Relaxed structures: TiW2

One point defect at a time was put into TiW2: Ti vacancy; W-on-Ti antisite; O interstitial. The perfect cell has 27 atoms. Its lattice was held, and the atoms relaxed.

A neutral Ti vacancy in TiW2 (I4/mmm), 27-atom cell, relaxed in r2SCAN:
{"group": "I4/mmm", "cell": {"a": 9.492, "c": 9.549}, "sites": [["Ti", "8h", 0.1688, 0.1688, 0.5], ["Ti", "8i", 0, 0.3383, 0], ["W", "4e", 0, 0, 0.3261], ["W", "16m", 0.1616, 0.1616, 0.1681], ["W", "16n", 0, 0.3309, 0.3247]]}

A neutral Ti vacancy in TiW2 (I4/mmm), 27-atom cell, relaxed in PBEsol:
{"group": "I4/mmm", "cell": {"a": 9.421, "c": 9.49}, "sites": [["Ti", "8h", 0.1688, 0.1688, 0.5], ["Ti", "8i", 0, 0.3375, 0], ["W", "4e", 0, 0, 0.3276], ["W", "16m", 0.1622, 0.1622, 0.1676], ["W", "16n", 0, 0.3311, 0.3261]]}

A neutral W-on-Ti antisite in TiW2 (I4/mmm), 27-atom cell, relaxed in r2SCAN:
{"group": "I4/mmm", "cell": {"a": 9.492, "c": 9.549}, "sites": [["Ti", "8h", 0.1662, 0.1662, 0.5], ["Ti", "8i", 0, 0.335, 0], ["W", "2a", 0, 0, 0], ["W", "4e", 0, 0, 0.3288], ["W", "16m", 0.1656, 0.1656, 0.171], ["W", "16n", 0, 0.333, 0.3264]]}

A neutral W-on-Ti antisite in TiW2 (I4/mmm), 27-atom cell, relaxed in PBEsol:
{"group": "I4/mmm", "cell": {"a": 9.421, "c": 9.49}, "sites": [["Ti", "8h", 0.1664, 0.1664, 0.5], ["Ti", "8i", 0, 0.3347, 0], ["W", "2a", 0, 0, 0], ["W", "4e", 0, 0, 0.3297], ["W", "16m", 0.1659, 0.1659, 0.1702], ["W", "16n", 0, 0.3331, 0.3276]]}

A neutral O interstitial in TiW2 (I4/mmm), 27-atom cell, relaxed in r2SCAN:
{"group": "I4mm", "cell": {"a": 9.492, "c": 9.549}, "sites": [["O", "2a", 0, 0, 0.4902], ["Ti", "2a", 0, 0, 0.2926], ["Ti", "8c", 0.1718, 0.1718, 0.83], ["Ti", "8d", 0, 0.3345, 0.3264], ["W", "2a", 0, 0, 0.6968], ["W", "2a", 0, 0, 0.9955], ["W", "8c", 0.1656, 0.1656, 0.5008], ["W", "8c", 0.1692, 0.1692, 0.152], ["W", "8d", 0, 0.3337, 0.656], ["W", "8d", 0, 0.3342, 0.9994]]}

A neutral O interstitial in TiW2 (I4/mmm), 27-atom cell, relaxed in PBEsol:
{"group": "I4mm", "cell": {"a": 9.421, "c": 9.49}, "sites": [["O", "2a", 0, 0, 0.4897], ["Ti", "2a", 0, 0, 0.2921], ["Ti", "8c", 0.1716, 0.1716, 0.83], ["Ti", "8d", 0, 0.3342, 0.3264], ["W", "2a", 0, 0, 0.6964], ["W", "2a", 0, 0, 0.9955], ["W", "8c", 0.1656, 0.1656, 0.4999], ["W", "8c", 0.1694, 0.1694, 0.1531], ["W", "8d", 0, 0.3337, 0.6572], ["W", "8d", 0, 0.3342, 0.9983]]}
